Crystal record: Rb2AlH5 (P4/mmm)

Rb2AlH5 was derived from Cs2AlF5 (P4/mmm) by replacing F by H, then replacing Cs by Rb.

We optimised the atoms and lattice with plane-wave r2SCAN in our DFT code, keeping the symmetry. We then ran G0W0@r2SCAN (VASP) on the result. For comparison we relaxed it with PBEsol (VASP).

Computing times, on virtual CPUs of a shared AMD EPYC server
Method | k-points | One run
r2SCAN (our DFT code) | 4×4×6 | 20 s on 1 CPU
r2SCAN (GPAW) | 4×4×6 | not given
PBEsol (VASP) | 4×4×6 | not given
SCAN (VASP) | 4×4×6 | not given
HSE06 (our DFT code) | 3×3×4 | 22 s on 1 CPU
HSE12 (VASP) | 3×3×4 | not given
G0W0@r2SCAN (VASP) | 3×3×5 | not given
evGW0@r2SCAN (VASP) | 3×3×4 | not given
RPA@r2SCAN (VASP) | n/a | not given
G0W0+BSE (VASP) | 6×6×10 | not given
One run is the wall time to compute the 8-atom cell from scratch, at fixed geometry with those k-points, plus any analysis of its bands, orbitals and charges, which differs between methods. Semilocal runs correct the energies, forces and stresses of HSE06 (our DFT code) and HSE12 (VASP) for a coarse k-mesh, and a single run's time leaves them out. The time of a method with +BSE in its name includes its semilocal bands and screening, but not the run whose gap it borrows. The RPA's time for a cell covers about twenty starts of its program, on the primitive cell and several k-meshes, which count as one run.

The G0W0@r2SCAN k-mesh misses a band edge, which was reached by a step of 0.08 eV along the r2SCAN bands.

data_Rb2AlH5
_symmetry_space_group_name_H-M 'P4/mmm'
_symmetry_Int_Tables_number 123
_cell_length_a 6.107
_cell_length_b 6.107
_cell_length_c 3.722
_cell_angle_alpha 90
_cell_angle_beta 90
_cell_angle_gamma 90
loop_
_atom_site_label
_atom_site_fract_x
_atom_site_fract_y
_atom_site_fract_z
H1 0 0 0.5
H2 0.2006 0.2006 0
Al1 0 0 0
Rb1 0 0.5 0.5

Al has 6 H at 1.73 to 1.86 Å.

Property | r2SCAN | G0W0@r2SCAN | PBEsol
Band gap (eV) | 2.68 | 4.64 | 2.15
Formation energy (eV/atom) | −0.312 | n/a | −0.257
Volume per atom (Å³) | 17.35 | n/a | 16.77
Mean static permittivity | 6.9 | n/a | 7.0
Bulk modulus (GPa) | n/a | n/a | 21
Harmonic-mean electron mass (m_e) | 0.516 | n/a | 0.470

In r2SCAN the gap is indirect; the valence edge is mainly H s; the conduction edge is mainly Rb s and Al s. The self-consistent evGW0@r2SCAN in the program VASP gives a band gap of 4.92 eV. Local-orbital LDA in the program SIESTA disagrees on the formation energy, giving −0.433 eV/atom. Excitons were added by the Bethe-Salpeter equation (G0W0+BSE, in VASP), on r2SCAN bands moved rigidly to the gap of G0W0@r2SCAN. In tests, such excitons' binding energies lay 10 to 90% above those of published calculations. The ions are held still. In a polar crystal their screening weakens the real binding, at times severalfold if it is well under 1 eV. The equation's k-mesh and limited bands can put its refractive index 5% off, or 10% near the absorption edge. Too narrow a borrowed gap puts the excitons too low by as much, and an index too high. In G0W0+BSE, the lowest direct exciton's binding energy is 0.88 eV and the mean refractive index at 589 nm is 1.75. The binding energy counts from the smallest direct gap, and that exciton is dark or weak. The cohesive energies that follow leave out zero-point motion and spin-orbit coupling. Auxiliary-field quantum Monte Carlo (AFQMC, in our DFT code with VASP) gives a cohesive energy of 2.42 ± 0.05 eV/atom at the r2SCAN geometry, while PBEsol gives 2.38, r2SCAN gives 2.40, Hartree-Fock gives 1.72 and the RPA on Hartree-Fock's orbitals gives 2.28.

At 0 K, r2SCAN finds no imaginary vibration at the zone centre. The RPA's numerical error is about 5 meV per atom in a crystal with a clear gap and 15 in one without, or at times three times that, so it doesn't resolve smaller differences. In RPA@r2SCAN (VASP), at the r2SCAN geometry, this crystal's formation energy from the elements is −0.322 eV/atom.